Relaxed structures: Mg2TaPd9

In Mg2TaPd9, one Mg atom in 8 was replaced by Zn, Cd or In. All runs used one cell of 48 atoms, in which the atoms and the lattice relaxed.

Mg2TaPd9 (P4/mmm), relaxed in HSE06:
{"group": "P4/mmm", "cell": {"a": 3.918, "c": 11.957}, "sites": [["Mg", "2g", 0, 0, 0.3356], ["Pd", "1c", 0.5, 0.5, 0], ["Pd", "2e", 0, 0.5, 0.5], ["Pd", "2h", 0.5, 0.5, 0.3273], ["Pd", "4i", 0, 0.5, 0.1586], ["Ta", "1a", 0, 0, 0]]}

Zn substituting for Mg in Mg2TaPd9 (P4/mmm), 1 in 8, relaxed in r2SCAN:
{"group": "I4mm", "cell": {"a": 7.847, "c": 23.647}, "sites": [["Mg", "2a", 0, 0, 0.3323], ["Mg", "2a", 0, 0, 0.6684], ["Mg", "2a", 0, 0, 0.8317], ["Mg", "4b", 0, 0.5, 0.1681], ["Mg", "4b", 0, 0.5, 0.3312], ["Pd", "8c", 0.246, 0.246, 0.1647], ["Pd", "8c", 0.2496, 0.2496, 0.5002], ["Pd", "8c", 0.25, 0.25, 0.8351], ["Pd", "8d", 0, 0.2479, 0.2494], ["Pd", "8d", 0, 0.2486, 0.0805], ["Pd", "8d", 0, 0.2501, 0.5811], ["Pd", "8d", 0, 0.2503, 0.9196], ["Pd", "8d", 0, 0.2503, 0.4196], ["Pd", "8d", 0, 0.2505, 0.7496], ["Ta", "2a", 0, 0, 0.5003], ["Ta", "2a", 0, 0, 0.9991], ["Ta", "4b", 0, 0.5, 0.0007], ["Zn", "2a", 0, 0, 0.1685]]}

Zn substituting for Mg in Mg2TaPd9 (P4/mmm), 1 in 8, relaxed in PBEsol:
{"group": "I4mm", "cell": {"a": 7.799, "c": 23.485}, "sites": [["Mg", "2a", 0, 0, 0.3324], ["Mg", "2a", 0, 0, 0.6682], ["Mg", "2a", 0, 0, 0.8318], ["Mg", "4b", 0, 0.5, 0.168], ["Mg", "4b", 0, 0.5, 0.3314], ["Pd", "8c", 0.2462, 0.2462, 0.165], ["Pd", "8c", 0.2498, 0.2498, 0.5002], ["Pd", "8c", 0.25, 0.25, 0.3348], ["Pd", "8d", 0, 0.2479, 0.2494], ["Pd", "8d", 0, 0.2484, 0.0809], ["Pd", "8d", 0, 0.2502, 0.5814], ["Pd", "8d", 0, 0.2503, 0.4194], ["Pd", "8d", 0, 0.2503, 0.9192], ["Pd", "8d", 0, 0.2506, 0.7496], ["Ta", "2a", 0, 0, 0.5003], ["Ta", "2a", 0, 0, 0.9992], ["Ta", "4b", 0, 0.5, 0.0007], ["Zn", "2a", 0, 0, 0.1685]]}

Zn substituting for Mg in Mg2TaPd9 (P4/mmm), 1 in 8, relaxed in HSE06:
{"group": "I4mm", "cell": {"a": 7.831, "c": 23.872}, "sites": [["Mg", "2a", 0, 0, 0.3325], ["Mg", "2a", 0, 0, 0.668], ["Mg", "2a", 0, 0, 0.8322], ["Mg", "4b", 0, 0.5, 0.1677], ["Mg", "4b", 0, 0.5, 0.3316], ["Pd", "8c", 0.2459, 0.2459, 0.1637], ["Pd", "8c", 0.2493, 0.2493, 0.5002], ["Pd", "8c", 0.2497, 0.2497, 0.8362], ["Pd", "8d", 0, 0.2483, 0.2496], ["Pd", "8d", 0, 0.2489, 0.0792], ["Pd", "8d", 0, 0.25, 0.5801], ["Pd", "8d", 0, 0.2502, 0.9207], ["Pd", "8d", 0, 0.2503, 0.4206], ["Pd", "8d", 0, 0.2504, 0.7497], ["Ta", "2a", 0, 0, 0.5002], ["Ta", "2a", 0, 0, 0.9992], ["Ta", "4b", 0, 0.5, 0.0008], ["Zn", "2a", 0, 0, 0.168]]}

Cd substituting for Mg in Mg2TaPd9 (P4/mmm), 1 in 8, relaxed in r2SCAN:
{"group": "I4mm", "cell": {"a": 7.862, "c": 23.735}, "sites": [["Cd", "2a", 0, 0, 0.1674], ["Mg", "2a", 0, 0, 0.332], ["Mg", "2a", 0, 0, 0.6683], ["Mg", "2a", 0, 0, 0.8323], ["Mg", "4b", 0, 0.5, 0.1682], ["Mg", "4b", 0, 0.5, 0.3321], ["Pd", "8c", 0.248, 0.248, 0.6647], ["Pd", "8c", 0.2497, 0.2497, 0.8356], ["Pd", "8c", 0.2497, 0.2497, 0.4997], ["Pd", "8d", 0, 0.2495, 0.58], ["Pd", "8d", 0, 0.2495, 0.7505], ["Pd", "8d", 0, 0.2499, 0.9196], ["Pd", "8d", 0, 0.2501, 0.4196], ["Pd", "8d", 0, 0.2514, 0.0796], ["Pd", "8d", 0, 0.2519, 0.2508], ["Ta", "2a", 0, 0, 0.4998], ["Ta", "2a", 0, 0, 0.9994], ["Ta", "4b", 0, 0.5, 0.5]]}

Cd substituting for Mg in Mg2TaPd9 (P4/mmm), 1 in 8, relaxed in PBEsol:
{"group": "I4mm", "cell": {"a": 7.814, "c": 23.56}, "sites": [["Cd", "2a", 0, 0, 0.1675], ["Mg", "2a", 0, 0, 0.3321], ["Mg", "2a", 0, 0, 0.6682], ["Mg", "2a", 0, 0, 0.8323], ["Mg", "4b", 0, 0.5, 0.1681], ["Mg", "4b", 0, 0.5, 0.3322], ["Pd", "8c", 0.2484, 0.2484, 0.665], ["Pd", "8c", 0.2497, 0.2497, 0.8352], ["Pd", "8c", 0.2498, 0.2498, 0.4997], ["Pd", "8d", 0, 0.2495, 0.5804], ["Pd", "8d", 0, 0.2496, 0.7504], ["Pd", "8d", 0, 0.2499, 0.9193], ["Pd", "8d", 0, 0.2501, 0.4193], ["Pd", "8d", 0, 0.2512, 0.08], ["Pd", "8d", 0, 0.2518, 0.2507], ["Ta", "2a", 0, 0, 0.4998], ["Ta", "2a", 0, 0, 0.9995], ["Ta", "4b", 0, 0.5, 0.5]]}

Cd substituting for Mg in Mg2TaPd9 (P4/mmm), 1 in 8, relaxed in HSE06:
{"group": "I4mm", "cell": {"a": 7.845, "c": 23.956}, "sites": [["Cd", "2a", 0, 0, 0.167], ["Mg", "2a", 0, 0, 0.3323], ["Mg", "2a", 0, 0, 0.668], ["Mg", "2a", 0, 0, 0.8327], ["Mg", "4b", 0, 0.5, 0.1679], ["Mg", "4b", 0, 0.5, 0.3324], ["Pd", "8c", 0.2476, 0.2476, 0.6636], ["Pd", "8c", 0.2498, 0.2498, 0.8366], ["Pd", "8c", 0.2499, 0.2499, 0.4997], ["Pd", "8d", 0, 0.2494, 0.7505], ["Pd", "8d", 0, 0.2495, 0.5789], ["Pd", "8d", 0, 0.2499, 0.9207], ["Pd", "8d", 0, 0.2501, 0.4207], ["Pd", "8d", 0, 0.2512, 0.0786], ["Pd", "8d", 0, 0.252, 0.2507], ["Ta", "2a", 0, 0, 0.4997], ["Ta", "2a", 0, 0, 0.9994], ["Ta", "4b", 0, 0.5, 0.0001]]}

In substituting for Mg in Mg2TaPd9 (P4/mmm), 1 in 8, relaxed in r2SCAN:
{"group": "I4mm", "cell": {"a": 7.861, "c": 23.752}, "sites": [["In", "2a", 0, 0, 0.1687], ["Mg", "2a", 0, 0, 0.3322], ["Mg", "2a", 0, 0, 0.6684], ["Mg", "2a", 0, 0, 0.832], ["Mg", "4b", 0, 0.5, 0.1683], ["Mg", "4b", 0, 0.5, 0.3322], ["Pd", "8c", 0.2492, 0.2492, 0.6646], ["Pd", "8c", 0.2496, 0.2496, 0.8355], ["Pd", "8c", 0.2498, 0.2498, 0.4998], ["Pd", "8d", 0, 0.2496, 0.7503], ["Pd", "8d", 0, 0.2497, 0.5801], ["Pd", "8d", 0, 0.2501, 0.4196], ["Pd", "8d", 0, 0.2501, 0.9196], ["Pd", "8d", 0, 0.2507, 0.0795], ["Pd", "8d", 0, 0.2519, 0.2509], ["Ta", "2a", 0, 0, 0.4999], ["Ta", "2a", 0, 0, 0.9988], ["Ta", "4b", 0, 0.5, 0.4998]]}

In substituting for Mg in Mg2TaPd9 (P4/mmm), 1 in 8, relaxed in PBEsol:
{"group": "I4mm", "cell": {"a": 7.814, "c": 23.582}, "sites": [["In", "2a", 0, 0, 0.1686], ["Mg", "2a", 0, 0, 0.3323], ["Mg", "2a", 0, 0, 0.6682], ["Mg", "2a", 0, 0, 0.8321], ["Mg", "4b", 0, 0.5, 0.1681], ["Mg", "4b", 0, 0.5, 0.3324], ["Pd", "8c", 0.2491, 0.2491, 0.6649], ["Pd", "8c", 0.2495, 0.2495, 0.8352], ["Pd", "8c", 0.2498, 0.2498, 0.4998], ["Pd", "8d", 0, 0.2496, 0.7502], ["Pd", "8d", 0, 0.2497, 0.5804], ["Pd", "8d", 0, 0.2501, 0.4193], ["Pd", "8d", 0, 0.2501, 0.9193], ["Pd", "8d", 0, 0.2506, 0.0799], ["Pd", "8d", 0, 0.2519, 0.2508], ["Ta", "2a", 0, 0, 0.4999], ["Ta", "2a", 0, 0, 0.9989], ["Ta", "4b", 0, 0.5, 0.4998]]}

In substituting for Mg in Mg2TaPd9 (P4/mmm), 1 in 8, relaxed in HSE06:
{"group": "I4mm", "cell": {"a": 7.846, "c": 23.943}, "sites": [["In", "2a", 0, 0, 0.1683], ["Mg", "2a", 0, 0, 0.3324], ["Mg", "2a", 0, 0, 0.6682], ["Mg", "2a", 0, 0, 0.8322], ["Mg", "4b", 0, 0.5, 0.1681], ["Mg", "4b", 0, 0.5, 0.3323], ["Pd", "8c", 0.2496, 0.2496, 0.6637], ["Pd", "8c", 0.2496, 0.2496, 0.8364], ["Pd", "8c", 0.2498, 0.2498, 0.4998], ["Pd", "8d", 0, 0.2496, 0.7502], ["Pd", "8d", 0, 0.2497, 0.5792], ["Pd", "8d", 0, 0.2501, 0.9206], ["Pd", "8d", 0, 0.2501, 0.4207], ["Pd", "8d", 0, 0.2505, 0.0786], ["Pd", "8d", 0, 0.2516, 0.2508], ["Ta", "2a", 0, 0, 0.5], ["Ta", "2a", 0, 0, 0.9987], ["Ta", "4b", 0, 0.5, 0.4998]]}
